Relaxed structures from a DFT study of Y on Ti's site in TiO2 (I41/amd)

They can include metastable forms and reference structures, such as a clean host or a free molecule. Learned potentials proposed many of the starting structures, and made any amorphous part.

A periodic cell (O48Ti23Y, charge +2, net moment 1 μB), relaxed in DD-RSH-CAM:
72
Lattice="0 0 9.58 -7.5551 7.5551 0 -9.4438 -1.8888 4.79" pbc="T T T"
Ti -4.133 2.878 0.881
Ti -7.557 6.565 1.164
O -9.455 6.619 1.624
O -5.743 2.855 1.722
O -3.25 2.799 2.899
O -7.546 6.633 3.144
O -7.687 2.847 3.235
O -11.328 6.691 3.158
Ti -5.65 -0.882 3.574
Ti -9.609 2.804 3.583
Ti -9.429 6.589 3.567
Ti -6.001 2.85 3.666
O -9.507 0.947 3.833
O -5.615 1.003 4.007
O -5.65 4.689 3.98
O -13.246 4.77 4
O -9.464 4.791 3.962
O -1.848 0.99 4.098
O -9.502 -1.087 5.448
O -5.651 -0.914 5.541
O -13.3 2.843 5.505
O -9.656 2.946 5.461
O -5.703 2.844 5.562
O -9.478 6.603 5.567
Ti -1.857 0.829 6.049
Ti -5.598 0.955 6.006
Ti -9.49 4.735 5.952
Ti -5.724 4.739 5.97
Ti -13.247 4.78 5.98
Y -9.398 0.928 6.061
O -3.738 0.959 6.418
O -15.113 4.736 6.397
O -7.607 4.693 6.376
O -11.378 4.763 6.425
O -7.379 0.963 6.547
O -11.826 1.03 6.735
O -9.483 4.644 7.936
O -13.232 4.698 7.943
O -5.71 4.746 7.912
O -5.557 0.888 8.025
O -1.86 0.889 7.973
O -9.332 0.959 8.248
Ti -7.611 4.739 8.346
Ti -3.708 0.867 8.365
Ti -15.118 4.725 8.368
Ti -11.357 4.73 8.364
Ti -7.364 0.92 8.477
O -3.906 2.86 8.689
O -7.552 6.538 8.732
O -7.481 -0.96 8.832
O -11.289 6.596 8.809
Ti -10.987 0.947 8.858
O -11.37 2.827 8.893
O -7.474 2.814 8.855
O -3.768 1 10.318
O -15.132 4.697 10.325
O -7.591 4.705 10.333
O -7.525 0.937 10.42
O -11.378 4.777 10.371
O -11.226 0.963 10.601
Ti -7.692 2.843 10.729
Ti -7.54 -0.968 10.782
Ti -11.417 2.985 10.82
Ti -11.324 6.65 10.797
O -9.414 -1.026 11.176
O -5.652 -0.927 11.204
O -13.27 2.875 11.172
O -9.493 2.913 11.178
O -7.533 -0.924 12.749
O -11.422 2.902 12.752
Ti -9.406 -0.957 13.134
Ti -13.32 2.962 13.118

A periodic cell (O48Ti23Y, charge +1), relaxed in DD-RSH-CAM:
72
Lattice="0 0 9.58 -7.5551 7.5551 0 -9.4438 -1.8888 4.79" pbc="T T T"
Ti -4.021 2.874 1.019
Ti -7.554 6.564 1.165
O -9.453 6.626 1.621
O -5.717 2.854 1.727
O -3.334 2.779 2.899
O -7.544 6.628 3.141
O -7.662 2.849 3.226
O -11.332 6.682 3.164
Ti -5.654 -0.899 3.58
Ti -9.587 2.819 3.58
Ti -9.432 6.608 3.568
Ti -5.964 2.844 3.651
O -9.505 0.95 3.827
O -5.642 0.993 4.013
O -5.655 4.694 3.991
O -13.235 4.76 4.003
O -9.454 4.798 3.96
O -1.824 0.956 4.099
O -9.475 -1.091 5.438
O -5.664 -0.917 5.547
O -13.317 2.862 5.517
O -9.598 2.959 5.453
O -5.699 2.841 5.569
O -9.483 6.61 5.574
Ti -1.874 0.863 6.034
Ti -5.629 0.952 6.014
Ti -9.478 4.75 5.955
Ti -5.705 4.735 5.975
Ti -13.244 4.764 5.98
Y -9.491 0.929 6.063
O -3.76 0.952 6.421
O -15.113 4.735 6.404
O -7.591 4.708 6.381
O -11.373 4.758 6.42
O -7.429 0.954 6.54
O -11.712 1.025 6.721
O -13.232 4.709 7.949
O -9.473 4.664 7.933
O -5.694 4.709 7.922
O -5.577 0.928 8.016
O -1.864 0.892 7.969
O -9.378 0.956 8.247
Ti -7.601 4.738 8.343
Ti -3.722 0.904 8.379
Ti -15.119 4.723 8.37
Ti -11.352 4.735 8.368
Ti -7.414 0.924 8.45
Ti -11.1 0.945 8.743
O -7.545 6.534 8.728
O -7.493 -0.955 8.829
O -7.503 2.811 8.847
O -3.795 2.859 8.759
O -11.298 6.603 8.807
O -11.347 2.862 8.888
O -3.806 0.971 10.322
O -15.129 4.703 10.329
O -7.58 4.703 10.333
O -7.523 0.94 10.418
O -11.371 4.775 10.375
O -11.311 0.964 10.532
Ti -7.666 2.835 10.73
Ti -7.544 -0.963 10.781
Ti -11.405 2.961 10.799
Ti -11.331 6.653 10.793
O -9.423 -1.001 11.172
O -5.66 -0.94 11.208
O -13.263 2.876 11.182
O -9.48 2.894 11.175
O -7.539 -0.935 12.744
O -11.4 2.907 12.748
Ti -9.412 -0.948 13.128
Ti -13.299 2.914 13.145

A periodic cell (O48Ti23Y, net moment 1 μB), relaxed in DD-RSH-CAM:
72
Lattice="0 0 9.58 -7.5551 7.5551 0 -9.4438 -1.8888 4.79" pbc="T T T"
Ti -7.538 6.548 1.185
Ti -3.832 2.846 1.252
O -9.442 6.629 1.609
O -5.701 2.835 1.665
O -7.544 6.678 3.134
O -7.605 2.803 3.175
O -11.336 6.663 3.165
O -3.859 2.84 3.26
Ti -9.457 3.086 3.491
Ti -5.652 -0.937 3.609
O -9.441 0.943 3.626
Ti -5.672 2.812 3.643
Ti -9.44 6.722 3.552
O -9.426 4.863 3.908
O -1.915 0.995 4.039
O -13.216 4.722 4.027
O -5.723 4.719 4.029
O -5.709 0.929 4.059
O -9.409 -1.12 5.382
O -9.482 3.009 5.383
O -9.461 6.642 5.539
O -5.65 -0.95 5.576
O -13.246 2.842 5.575
O -5.646 2.828 5.589
Y -9.443 0.944 5.955
Ti -5.61 0.93 6.047
Ti -1.878 0.972 6.001
Ti -13.219 4.721 5.995
Ti -5.66 4.715 5.991
Ti -9.455 4.785 5.974
O -15.102 4.694 6.419
O -7.556 4.709 6.398
O -11.339 4.759 6.419
O -3.741 0.949 6.451
O -11.485 0.965 6.549
O -7.403 0.939 6.552
O -9.451 4.646 7.923
O -5.58 0.929 8.048
O -1.835 0.97 7.962
O -13.219 4.719 7.962
O -5.658 4.662 7.954
O -9.442 0.941 8.16
Ti -7.558 4.613 8.342
Ti -7.565 0.905 8.439
Ti -11.34 0.987 8.438
Ti -3.775 0.966 8.43
Ti -15.107 4.698 8.385
Ti -11.335 4.748 8.384
O -7.564 6.468 8.695
O -7.507 -0.968 8.831
O -7.518 2.783 8.833
O -3.724 2.849 8.85
O -11.37 2.856 8.831
O -11.263 6.613 8.82
O -7.539 4.693 10.33
O -7.551 0.923 10.416
O -11.342 0.968 10.413
O -3.8 0.953 10.379
O -15.079 4.699 10.354
O -11.37 4.747 10.353
Ti -7.524 -0.968 10.776
Ti -7.561 2.807 10.792
Ti -11.357 2.858 10.777
Ti -11.333 6.618 10.781
O -9.427 -1.052 11.128
O -9.458 2.947 11.131
O -5.661 -0.95 11.219
O -13.225 2.847 11.22
O -7.552 -0.963 12.745
O -11.331 2.848 12.744
Ti -9.428 -1.199 13.068
Ti -13.234 2.829 13.19

A periodic cell (O48Ti23Y, charge -1), relaxed in DD-RSH-CAM:
72
Lattice="0 0 9.58 -7.5551 7.5551 0 -9.4438 -1.8888 4.79" pbc="T T T"
Ti -7.544 6.561 1.146
Ti -3.824 2.841 1.249
O -5.686 2.838 1.648
O -9.442 6.606 1.601
O -7.542 6.663 3.13
O -7.577 2.859 3.152
O -11.338 6.647 3.159
O -3.866 2.83 3.262
Ti -9.452 2.839 3.516
Ti -5.66 -0.938 3.599
Ti -5.685 2.821 3.631
Ti -9.434 6.624 3.555
O -9.439 0.944 3.765
O -9.433 4.812 3.925
O -1.915 0.969 4.033
O -13.217 4.721 4.024
O -5.704 4.728 4.027
O -5.716 0.932 4.053
O -9.437 -1.105 5.406
O -9.478 2.993 5.406
O -9.451 6.632 5.537
O -5.651 -0.949 5.57
O -13.247 2.841 5.569
O -5.664 2.831 5.583
Ti -9.451 4.77 5.934
Y -9.443 0.943 5.988
Ti -5.616 0.934 6.043
Ti -1.88 0.951 5.987
Ti -13.22 4.721 5.988
Ti -5.666 4.72 5.987
O -3.756 0.949 6.437
O -15.104 4.706 6.406
O -7.558 4.727 6.389
O -11.34 4.752 6.408
O -7.395 0.94 6.571
O -11.493 0.966 6.568
O -1.863 0.907 7.937
O -9.454 4.662 7.92
O -5.658 4.674 7.947
O -5.572 0.934 8.049
O -13.221 4.716 7.952
O -9.44 0.94 8.213
Ti -7.567 4.704 8.345
Ti -3.765 0.955 8.42
Ti -15.116 4.715 8.376
Ti -11.327 4.73 8.375
Ti -11.353 0.949 8.458
Ti -7.556 0.938 8.46
O -7.546 6.519 8.712
O -7.507 -0.964 8.828
O -7.519 2.809 8.828
O -3.718 2.845 8.845
O -11.37 2.851 8.827
O -11.284 6.602 8.819
O -15.099 4.709 10.349
O -11.353 4.735 10.349
O -7.556 4.701 10.327
O -7.521 0.932 10.421
O -3.785 0.947 10.375
O -11.375 0.958 10.418
Ti -7.532 -0.965 10.778
Ti -7.56 2.826 10.779
Ti -11.353 2.855 10.776
Ti -11.329 6.611 10.778
O -9.43 -0.98 11.134
O -9.457 2.874 11.136
O -5.652 -0.954 11.207
O -13.235 2.852 11.205
O -7.536 -0.992 12.728
O -11.35 2.873 12.727
Ti -9.439 -0.96 13.095
Ti -13.23 2.829 13.179

A periodic cell (O48Ti23Y, charge +2, atomic moments summing to 0.9 μB), relaxed in r2SCAN:
72
Lattice="0 0 9.58 -7.5551 7.5551 0 -9.4438 -1.8888 4.79" pbc="T T T"
Ti -4.109 2.879 0.877
Ti -7.553 6.561 1.169
O -9.446 6.6 1.607
O -5.744 2.851 1.692
O -3.283 2.804 2.932
O -7.544 6.632 3.17
O -11.318 6.678 3.177
O -7.667 2.847 3.258
Ti -5.641 -0.876 3.569
Ti -9.596 2.798 3.586
Ti -5.944 2.853 3.64
Ti -9.427 6.583 3.573
O -9.502 0.94 3.822
O -9.446 4.765 3.949
O -5.555 1.009 3.978
O -5.591 4.696 3.952
O -13.242 4.778 3.976
O -1.877 0.98 4.073
O -9.534 -1.08 5.473
O -13.279 2.854 5.533
O -9.716 2.928 5.487
O -5.66 -0.904 5.553
O -5.686 2.847 5.572
O -9.482 6.594 5.585
Ti -5.619 0.964 5.997
Ti -9.492 4.721 5.957
Ti -5.725 4.736 5.964
Ti -13.244 4.788 5.974
Ti -1.865 0.829 6.057
Y -9.472 0.922 6.081
O -3.744 0.971 6.396
O -15.114 4.746 6.377
O -7.608 4.674 6.352
O -11.377 4.783 6.409
O -7.425 0.981 6.511
O -11.827 1.032 6.73
O -5.713 4.738 7.93
O -5.567 0.882 8.027
O -1.855 0.888 7.998
O -9.483 4.608 7.96
O -13.231 4.712 7.957
O -9.345 0.968 8.275
Ti -7.611 4.727 8.346
Ti -3.703 0.878 8.358
Ti -15.113 4.729 8.37
Ti -11.362 4.728 8.37
Ti -7.379 0.924 8.458
O -3.889 2.861 8.65
O -7.546 6.547 8.712
O -7.489 -0.958 8.806
O -7.462 2.817 8.831
O -11.281 6.597 8.788
Ti -11.03 0.949 8.876
O -11.407 2.827 8.875
O -3.74 1.001 10.34
O -15.133 4.702 10.347
O -7.575 4.702 10.35
O -7.528 0.938 10.436
O -11.378 4.779 10.39
O -11.242 0.961 10.655
Ti -7.679 2.838 10.736
Ti -7.538 -0.964 10.779
Ti -11.419 2.981 10.832
Ti -11.315 6.655 10.793
O -9.415 -1.022 11.153
O -5.645 -0.918 11.175
O -13.275 2.868 11.153
O -9.494 2.913 11.164
O -7.524 -0.911 12.767
O -11.423 2.903 12.779
Ti -9.395 -0.957 13.139
Ti -13.318 2.96 13.117
